Relaxed structures: AgBiS2

A uniaxial stress strained AgBiS2 along [11-20]. Positive strain is tensile. The atoms and the rest of the lattice relaxed, so that the only stress is the imposed one.

AgBiS2 (R-3m), +1.2% uniaxial strain along [11-20], relaxed in PBEsol (VASP):
{"group": "C2/m", "cell": {"a": 6.886, "b": 4.037, "c": 6.544, "beta": 110.62}, "sites": [["Ag", "2a", 0, 0, 0], ["Bi", "2d", 0, 0.5, 0.5], ["S", "4i", 0.2461, 0.5, 0.2337]]}

AgBiS2 (R-3m), +2.4% uniaxial strain along [11-20], relaxed in PBEsol (VASP):
{"group": "C2/m", "cell": {"a": 6.862, "b": 4.085, "c": 6.508, "beta": 110.67}, "sites": [["Ag", "2a", 0, 0, 0], ["Bi", "2d", 0, 0.5, 0.5], ["S", "4i", 0.2478, 0.5, 0.2337]]}

AgBiS2 (R-3m), +3.6% uniaxial strain along [11-20], relaxed in PBEsol (VASP):
{"group": "C2/m", "cell": {"a": 6.839, "b": 4.133, "c": 6.474, "beta": 110.66}, "sites": [["Ag", "2a", 0, 0, 0], ["Bi", "2d", 0, 0.5, 0.5], ["S", "4i", 0.2498, 0.5, 0.2338]]}

AgBiS2 (R-3m), +3.6% uniaxial strain along [11-20], other dimensions held, relaxed in PBEsol (VASP):
{"group": "C2/m", "cell": {"a": 6.91, "b": 4.133, "c": 6.577, "beta": 110.5}, "sites": [["Ag", "2a", 0, 0, 0], ["Bi", "2d", 0, 0.5, 0.5], ["S", "4i", 0.2498, 0.5, 0.2361]]}
